Crystal record: Li2LaBiSeS3 (Pm)

This crystal was modelled from Li2LaBiSe4 (P2/m) by replacing 75% of the Se by S in an ordered pattern.

How was it computed?
Our DFT code relaxed the cell in r2SCAN, with our DFT code's soft PAW datasets, plane waves to 500 eV, Gaussian smearing of 0.02 eV. That geometry also served for the hybrid HSE06 (our DFT code). A copy was also relaxed with PBEsol (our DFT code).

Computing times, on virtual CPUs of a shared AMD EPYC server
Method | k-points | One run
r2SCAN (our DFT code) | 4×7×4 | 58 s on 1 CPU
PBEsol (our DFT code) | 4×7×4 | 41 s on 1 CPU
rSCAN (GPAW) | 4×7×4 | not given
HSE06 (our DFT code) | 3×4×2 | 44 s on 1 CPU
One run is the wall time to compute the 8-atom cell from scratch, at fixed geometry with those k-points, plus any analysis of its bands, orbitals and charges, which differs between methods.

Spin-orbit coupling is left out of the properties listed below, though the crystal holds Bi. The formation energy's elemental references include the S8 molecule.

Where are the atoms?
Monoclinic, Pm (No. 6), with a = 6.746 Å, b = 4.119 Å, c = 7.102 Å, β = 108.8°
Li 1a (0.969, 0, 0.935), 1b (0.008, 1/2, 0.518)
S 1a (0.243, 0, 0.759), 1b (0.256, 1/2, 0.274), 1b (0.758, 1/2, 0.753)
Se 1a (0.774, 0, 0.265)
La 1b (0.494, 1/2, 0.000)
Bi 1a (0.498, 0, 0.496)

La has 4 S at 2.86 to 2.89 and 2 Se at 3.01 Å; Bi has 5 S at 2.78 to 2.93 and 1 Se at 2.85 Å.

What does the calculation predict?
Property | r2SCAN | HSE06 | PBEsol
Band gap (eV) | 1.93 | 2.25 | 1.47
Formation energy (eV/atom) | −1.455 | n/a | −1.289
Volume per atom (Å³) | 23.35 | n/a | 22.20
Bulk modulus (GPa) | n/a | n/a | 42
Harmonic-mean electron mass (m_e) | n/a | n/a | 0.387
Harmonic-mean hole mass (m_e) | 0.45 | n/a | 0.37

In r2SCAN the gap is indirect; the valence edge is mainly S p and Se p.

What is known of its stability?
At 0 K, r2SCAN finds no imaginary vibration at the zone centre. Its r2SCAN energy of mixing from Li2LaBiSe4 and Li2LaBiS4 in the P2/m structure is +8 meV/atom.